Relaxed structures: AuCuGa2O4

Hydrostatic pressure was applied to AuCuGa2O4. The atoms and the lattice relaxed at each pressure.

AuCuGa2O4 (P-6m2), at 3 GPa, relaxed in PBEsol (VASP):
{"group": "P-6m2", "cell": {"a": 2.966, "c": 11.829}, "sites": [["Au", "1c", "1/3", "2/3", 0], ["Cu", "1f", "2/3", "1/3", 0.5], ["Ga", "2g", 0, 0, 0.2594], ["O", "2h", "1/3", "2/3", 0.175], ["O", "2i", "2/3", "1/3", 0.3448]]}

AuCuGa2O4 (P-6m2), at 3 GPa, relaxed in r2SCAN (VASP):
{"group": "P-6m2", "cell": {"a": 2.971, "c": 11.87}, "sites": [["Au", "1c", "1/3", "2/3", 0], ["Cu", "1f", "2/3", "1/3", 0.5], ["Ga", "2g", 0, 0, 0.2598], ["O", "2h", "1/3", "2/3", 0.1758], ["O", "2i", "2/3", "1/3", 0.3445]]}

AuCuGa2O4 (P-6m2), at 6 GPa, relaxed in PBEsol (VASP):
{"group": "P-6m2", "cell": {"a": 2.946, "c": 11.8}, "sites": [["Au", "1c", "1/3", "2/3", 0], ["Cu", "1f", "2/3", "1/3", 0.5], ["Ga", "2g", 0, 0, 0.2594], ["O", "2h", "1/3", "2/3", 0.1747], ["O", "2i", "2/3", "1/3", 0.3451]]}

AuCuGa2O4 (P-6m2), at 6 GPa, relaxed in r2SCAN (VASP):
{"group": "P-6m2", "cell": {"a": 2.951, "c": 11.84}, "sites": [["Au", "1c", "1/3", "2/3", 0], ["Cu", "1f", "2/3", "1/3", 0.5], ["Ga", "2g", 0, 0, 0.2598], ["O", "2h", "1/3", "2/3", 0.1756], ["O", "2i", "2/3", "1/3", 0.3448]]}

AuCuGa2O4 (P-6m2), at 9 GPa, relaxed in PBEsol (VASP):
{"group": "P-6m2", "cell": {"a": 2.926, "c": 11.775}, "sites": [["Au", "1c", "1/3", "2/3", 0], ["Cu", "1f", "2/3", "1/3", 0.5], ["Ga", "2g", 0, 0, 0.2595], ["O", "2h", "1/3", "2/3", 0.1745], ["O", "2i", "2/3", "1/3", 0.3453]]}

AuCuGa2O4 (P-6m2), at 9 GPa, relaxed in r2SCAN (VASP):
{"group": "P-6m2", "cell": {"a": 2.933, "c": 11.812}, "sites": [["Au", "1c", "1/3", "2/3", 0], ["Cu", "1f", "2/3", "1/3", 0.5], ["Ga", "2g", 0, 0, 0.2597], ["O", "2h", "1/3", "2/3", 0.1753], ["O", "2i", "2/3", "1/3", 0.345]]}
